Relaxed structures: ReMoO6

In ReMoO6, one Re atom in 4 was replaced by V, Nb or Ta. All runs used one cell of 32 atoms, in which the atoms and the lattice relaxed.

ReMoO6 (P4/nmm), relaxed in PBE:
{"group": "P4/nmm", "origin": 2, "cell": {"a": 5.347, "c": 7.689}, "sites": [["Mo", "2c", 0.25, 0.25, 0.7709], ["O", "2c", 0.25, 0.25, 0.0052], ["O", "2c", 0.25, 0.25, 0.5008], ["O", "8j", 0.0025, 0.0025, 0.2498], ["Re", "2c", 0.25, 0.25, 0.268]]}

V substituting for Re in ReMoO6 (P4/nmm), 1 in 4, relaxed in PBE:
{"group": "I4mm", "cell": {"a": 7.426, "c": 16.723}, "sites": [["Mo", "2a", 0, 0, 0.3552], ["Mo", "2a", 0, 0, 0.8524], ["Mo", "4b", 0, 0.5, 0.1482], ["O", "2a", 0, 0, 0.0034], ["O", "2a", 0, 0, 0.2532], ["O", "2a", 0, 0, 0.5029], ["O", "2a", 0, 0, 0.7519], ["O", "4b", 0, 0.5, 0.2514], ["O", "4b", 0, 0.5, 0.4951], ["O", "8d", 0, 0.2439, 0.1267], ["O", "8d", 0, 0.2529, 0.3746], ["O", "8d", 0, 0.253, 0.8746], ["O", "8d", 0, 0.2531, 0.6238], ["Re", "2a", 0, 0, 0.1058], ["Re", "4b", 0, 0.5, 0.3933], ["V", "2a", 0, 0, 0.5998]]}

Nb substituting for Re in ReMoO6 (P4/nmm), 1 in 4, relaxed in PBE:
32
Lattice="-5.285 5.285 0.0003 -5.2843 -5.2843 -0.0003 5.2846 0.0001 8.3749" pbc="T T T"
O -5.295 2.654 0.041
O -5.296 -2.63 0.091
O -7.945 -0.001 0.058
O -2.657 -0.002 0.057
Mo -5.297 2.649 1.732
Mo -5.298 -2.636 1.817
O -3.94 -3.975 2.061
O -6.655 -1.298 2.066
O -3.96 -1.28 2.069
O -1.354 -1.316 2.105
O -6.619 1.307 2.096
O -3.957 1.327 2.099
O -1.352 1.29 2.058
O -3.977 3.988 2.108
Re -7.939 0.007 2.385
Re -2.656 0.006 2.385
O -5.3 -2.644 4.018
O -7.936 0.012 4.089
O -2.655 0.012 4.089
O -0.016 -2.644 4.367
Nb -0.011 2.641 5.801
Re -0.015 -2.63 6.082
O -3.853 -1.343 6.219
O 1.283 1.2 6.224
O -1.46 1.351 6.229
O -1.308 4.091 6.224
O -1.389 -3.843 6.412
O 1.364 -1.432 6.397
O -1.221 -1.259 6.4
O -4.094 1.271 6.41
Mo -2.664 0.009 6.711
Mo 2.636 0.005 6.71

Ta substituting for Re in ReMoO6 (P4/nmm), 1 in 4, relaxed in PBE:
32
Lattice="-5.3235 5.3257 0.0038 -5.323 -5.3253 0.0064 5.3156 -0.0021 8.0038" pbc="T T T"
O -5.372 -2.666 0.006
O -5.359 2.646 0.016
O -7.964 0.029 0.061
O -2.629 -0.028 0.056
Mo -5.326 2.623 1.736
Mo -5.33 -2.611 1.768
O -3.97 -1.299 1.943
O -3.969 -4.015 1.958
O -6.689 -1.302 1.981
O -1.344 -1.328 2.044
O -6.671 1.313 2.05
O -3.977 1.315 1.987
O -1.357 1.306 1.987
O -3.99 4.004 1.986
Re -8.026 0.004 2.244
Re -2.631 0.001 2.238
O -5.286 -2.663 3.838
O -2.699 0.012 3.966
O -2.708 5.3 3.966
O 0.016 -2.663 4.075
Ta 0.053 2.652 5.649
Re -0.115 -2.674 5.816
O -1.247 1.165 5.95
O -1.184 -4.112 6.021
O -1.448 -1.481 6.03
O -4.062 -1.166 5.993
O 1.511 1.396 5.981
O -1.484 3.902 5.956
O 1.16 -1.244 6.097
O -3.906 1.499 6.096
Mo 2.603 -0.103 6.321
Mo -2.714 0.099 6.325
